Relaxed structures: PbCdTe2

Films of PbCdTe2 with (100) faces were cut to different thicknesses. Each has the bulk's composition, and bare surfaces. Indices refer to the conventional cell of the ordered crystal (Pmn21). The in-plane lattice was held at the bulk's, and all atoms relaxed.

The (100) surface of PbCdTe2 (Pmn21), 4.6 Å film, relaxed in PBE (VASP):
8
Lattice="12.1447 0 0 0 4.9186 0 0 0 15.2833" pbc="T T F"
Te 11 3.689 6.086
Te 4.268 3.689 6.642
Pb 7.723 3.689 6.758
Cd 10.737 1.23 7.612
Cd 1.407 3.689 7.672
Pb 4.422 1.23 8.525
Te 7.877 1.23 8.641
Te 1.145 1.23 9.197

The (100) surface of PbCdTe2 (Pmn21), 6.8 Å film, relaxed in PBE (VASP):
12
Lattice="12.1447 0 0 0 4.9186 0 0 0 17.5665" pbc="T T F"
Te 4.41 3.689 6.545
Pb 7.537 3.688 6.694
Te 10.762 3.689 6.734
Cd 1.515 3.688 7.006
Te 1.437 1.229 8.783
Pb 4.522 1.23 8.783
Te 7.735 1.228 8.783
Cd 10.702 1.234 8.783
Cd 1.515 3.688 10.561
Te 10.762 3.689 10.833
Pb 7.537 3.688 10.873
Te 4.41 3.689 11.021

The (100) surface of PbCdTe2 (Pmn21), 9.1 Å film, relaxed in PBE (VASP):
16
Lattice="12.1447 0 0 0 4.9186 0 0 0 19.8498" pbc="T T F"
Te 11.038 3.689 5.935
Te 4.387 3.689 6.509
Pb 7.62 3.689 6.698
Cd 10.759 1.23 7.443
Cd 1.448 3.689 7.437
Pb 4.412 1.23 8.459
Te 7.94 1.23 8.585
Te 1.245 1.23 8.967
Te 10.899 3.689 10.883
Te 4.205 3.689 11.264
Pb 7.733 3.689 11.391
Cd 10.697 1.23 12.413
Cd 1.386 3.689 12.407
Pb 4.525 1.23 13.152
Te 7.758 1.23 13.341
Te 1.107 1.23 13.915
